Relaxed structures: OsAl2

Films of OsAl2 were cut with (001), (100), (110) or (101) faces. Each has the bulk's composition, and bare surfaces. The in-plane lattice was held at the bulk's, and all atoms relaxed.

OsAl2 (I4/mmm), relaxed in LDA (GPAW):
{"group": "I4/mmm", "cell": {"a": 3.134, "c": 8.236}, "sites": [["Al", "4e", 0, 0, 0.3384], ["Os", "2a", 0, 0, 0]]}

The (001) surface of OsAl2 (I4/mmm), 8.3 Å film, relaxed in r2SCAN (VASP):
6
Lattice="3.156 0 0 0 3.156 0 0 0 19.8294" pbc="T T F"
Al 0 0 6.534
Os 1.578 1.578 7.873
Al 0 0 9.187
Al 1.578 1.578 10.643
Os 0 0 11.957
Al 1.578 1.578 13.296

The (001) surface of OsAl2 (I4/mmm), 8.3 Å film, relaxed in PBEsol (Quantum ESPRESSO):
6
Lattice="3.1561 0 0 0 3.1561 0 0 0 19.8294" pbc="T T F"
Al 0 0 6.533
Os 1.578 1.578 7.882
Al 0 0 9.19
Al 1.578 1.578 10.639
Os 0 0 11.947
Al 1.578 1.578 13.296

The (100) surface of OsAl2 (I4/mmm), 9.5 Å film, relaxed in r2SCAN (VASP):
18
Lattice="8.3034 0 0 0 3.156 0 0 0 20.8918" pbc="T T F"
Al 1.494 1.578 6.558
Os 4.152 1.578 6.644
Al 6.809 1.578 6.558
Os 0 0 7.986
Al 2.86 0 8.08
Al 5.444 0 8.08
Al 1.34 1.578 9.634
Al 6.964 1.578 9.634
Os 4.152 1.578 9.723
Os 0 0 11.169
Al 2.812 0 11.258
Al 5.491 0 11.258
Al 1.292 1.578 12.812
Al 7.012 1.578 12.812
Os 4.152 1.578 12.905
Os 0 0 14.248
Al 2.658 0 14.334
Al 5.646 0 14.334

The (100) surface of OsAl2 (I4/mmm), 9.5 Å film, relaxed in PBEsol (Quantum ESPRESSO):
18
Lattice="8.2874 0 0 0 3.1561 0 0 0 20.8918" pbc="T T F"
Al 1.502 1.578 6.502
Al 6.785 1.578 6.502
Os 4.144 1.578 6.652
Os 0 0 7.967
Al 2.85 0 8.071
Al 5.438 0 8.071
Al 1.331 1.578 9.628
Al 6.957 1.578 9.628
Os 4.144 1.578 9.72
Os 0 0 11.172
Al 2.813 0 11.264
Al 5.474 0 11.264
Al 1.294 1.578 12.82
Al 6.993 1.578 12.82
Os 4.144 1.578 12.925
Os 0 0 14.24
Al 2.642 0 14.39
Al 5.646 0 14.39

The (110) surface of OsAl2 (I4/mmm), 8.9 Å film, relaxed in r2SCAN (VASP):
12
Lattice="4.4632 0 0 -2.2316 4.1517 0 0 0 19.6964" pbc="T T F"
Al 0 1.351 6.459
Al 2.232 2.8 6.459
Os 2.232 0 6.588
Al 2.232 1.335 8.729
Al 0 2.817 8.729
Os 0 0 8.757
Os 2.232 0 10.939
Al 0 1.335 10.968
Al 2.232 2.817 10.968
Os 0 0 13.109
Al 2.232 1.351 13.238
Al 0 2.8 13.238

The (110) surface of OsAl2 (I4/mmm), 8.9 Å film, relaxed in PBEsol (Quantum ESPRESSO):
12
Lattice="4.4634 0 0 -2.2317 4.1437 0 0 0 19.6964" pbc="T T F"
Al 0 1.348 6.449
Al 2.232 2.796 6.449
Os 2.232 0 6.596
Al 2.232 1.336 8.729
Al 0 2.807 8.729
Os 0 0 8.759
Os 2.232 0 10.937
Al 0 1.336 10.967
Al 2.232 2.807 10.967
Os 0 0 13.1
Al 2.232 1.348 13.247
Al 0 2.796 13.247

The (101) surface of OsAl2 (I4/mmm), 8.9 Å film, relaxed in r2SCAN (VASP):
9
Lattice="3.156 0 0 -1.578 4.4415 0 0 0 20.8984" pbc="T T F"
Al 0 3.779 6.585
Os 0 1.082 7.523
Al 1.578 2.879 8.472
Al 1.578 0.424 9.41
Os 0 2.246 10.449
Al 1.578 4.068 11.488
Al 1.578 1.612 12.427
Os 0 3.41 13.375
Al 0 0.713 14.313

The (101) surface of OsAl2 (I4/mmm), 8.9 Å film, relaxed in PBEsol (Quantum ESPRESSO):
9
Lattice="3.1561 0 0 -1.5781 4.434 0 0 0 20.8984" pbc="T T F"
Al 0 3.768 6.558
Os 0 1.066 7.524
Al 1.578 2.869 8.468
Al 1.578 0.416 9.416
Os 0 2.242 10.449
Al 1.578 4.068 11.483
Al 1.578 1.615 12.43
Os 0 3.418 13.374
Al 0 0.716 14.34

The (101) surface of OsAl2 (I4/mmm), 8.9 Å film, relaxed in LDA (GPAW):
9
Lattice="3.1345 0 0 -1.5672 4.4063 0 0 0 20.8984" pbc="T T F"
Al 0 3.748 6.579
Os 0 1.057 7.545
Al 1.567 2.851 8.479
Al 1.567 0.414 9.423
Os 0 2.228 10.449
Al 1.567 4.042 11.475
Al 1.567 1.605 12.419
Os 0 3.399 13.353
Al 0 0.709 14.319
